Relaxed structures: MnCoGe

In MnCoGe, one Co atom in 12 was replaced by Ga, Pd or Au. All runs used one cell of 36 atoms, in which the atoms and the lattice relaxed.

Ga substituting for Co in MnCoGe (P63/mmc), 1 in 12, spin-polarized, relaxed in r2SCAN:
{"group": "P-62m", "cell": {"a": 7.084, "c": 10.744}, "sites": [["Co", "1a", 0, 0, 0], ["Co", "2c", "1/3", "2/3", 0], ["Co", "2d", "1/3", "2/3", 0.5], ["Co", "6i", 0, 0.6682, 0.2544], ["Ga", "1b", 0, 0, 0.5], ["Ge", "2e", 0, 0, 0.2318], ["Ge", "3f", 0, 0.6681, 0], ["Ge", "3g", 0, 0.6519, 0.5], ["Ge", "4h", "1/3", "2/3", 0.2464], ["Mn", "6i", 0, 0.3327, 0.3718], ["Mn", "6i", 0, 0.3374, 0.1244]]}

Ga substituting for Co in MnCoGe (P63/mmc), 1 in 12, spin-polarized, relaxed in PBEsol:
{"group": "P-62m", "cell": {"a": 6.982, "c": 10.127}, "sites": [["Co", "1a", 0, 0, 0], ["Co", "2c", "1/3", "2/3", 0], ["Co", "2d", "1/3", "2/3", 0.5], ["Co", "6i", 0, 0.6669, 0.2529], ["Ga", "1b", 0, 0, 0.5], ["Ge", "2e", 0, 0, 0.233], ["Ge", "3f", 0, 0.6672, 0], ["Ge", "3g", 0, 0.6468, 0.5], ["Ge", "4h", "1/3", "2/3", 0.249], ["Mn", "6i", 0, 0.3243, 0.3725], ["Mn", "6i", 0, 0.337, 0.1235]]}

Pd substituting for Co in MnCoGe (P63/mmc), 1 in 12, spin-polarized, relaxed in r2SCAN:
{"group": "P-62m", "cell": {"a": 7.079, "c": 10.738}, "sites": [["Co", "1a", 0, 0, 0], ["Co", "2c", "1/3", "2/3", 0], ["Co", "2d", "1/3", "2/3", 0.5], ["Co", "6i", 0, 0.6675, 0.253], ["Ge", "2e", 0, 0, 0.2378], ["Ge", "3f", 0, 0.668, 0], ["Ge", "3g", 0, 0.6555, 0.5], ["Ge", "4h", "1/3", "2/3", 0.2469], ["Mn", "6i", 0, 0.3356, 0.1245], ["Mn", "6i", 0, 0.3377, 0.3719], ["Pd", "1b", 0, 0, 0.5]]}

Pd substituting for Co in MnCoGe (P63/mmc), 1 in 12, spin-polarized, relaxed in PBEsol:
{"group": "P-62m", "cell": {"a": 6.996, "c": 10.127}, "sites": [["Co", "1a", 0, 0, 0], ["Co", "2c", "1/3", "2/3", 0], ["Co", "2d", "1/3", "2/3", 0.5], ["Co", "6i", 0, 0.6677, 0.2512], ["Ge", "2e", 0, 0, 0.2393], ["Ge", "3f", 0, 0.6666, 0], ["Ge", "3g", 0, 0.655, 0.5], ["Ge", "4h", "1/3", "2/3", 0.2473], ["Mn", "6i", 0, 0.3343, 0.1233], ["Mn", "6i", 0, 0.3376, 0.371], ["Pd", "1b", 0, 0, 0.5]]}

Au substituting for Co in MnCoGe (P63/mmc), 1 in 12, spin-polarized, relaxed in r2SCAN:
{"group": "P-62m", "cell": {"a": 7.091, "c": 10.801}, "sites": [["Au", "1b", 0, 0, 0.5], ["Co", "1a", 0, 0, 0], ["Co", "2c", "1/3", "2/3", 0], ["Co", "2d", "1/3", "2/3", 0.5], ["Co", "6i", 0, 0.6665, 0.253], ["Ge", "2e", 0, 0, 0.2294], ["Ge", "3f", 0, 0.6684, 0], ["Ge", "3g", 0, 0.6489, 0.5], ["Ge", "4h", "1/3", "2/3", 0.2457], ["Mn", "6i", 0, 0.3368, 0.3702], ["Mn", "6i", 0, 0.3374, 0.1239]]}

Au substituting for Co in MnCoGe (P63/mmc), 1 in 12, spin-polarized, relaxed in PBEsol:
{"group": "P-62m", "cell": {"a": 7.005, "c": 10.189}, "sites": [["Au", "1b", 0, 0, 0.5], ["Co", "1a", 0, 0, 0], ["Co", "2c", "1/3", "2/3", 0], ["Co", "2d", "1/3", "2/3", 0.5], ["Co", "6i", 0, 0.6674, 0.2511], ["Ge", "2e", 0, 0, 0.233], ["Ge", "3f", 0, 0.6664, 0], ["Ge", "3g", 0, 0.6477, 0.5], ["Ge", "4h", "1/3", "2/3", 0.2463], ["Mn", "6i", 0, 0.335, 0.1226], ["Mn", "6i", 0, 0.3363, 0.369]]}
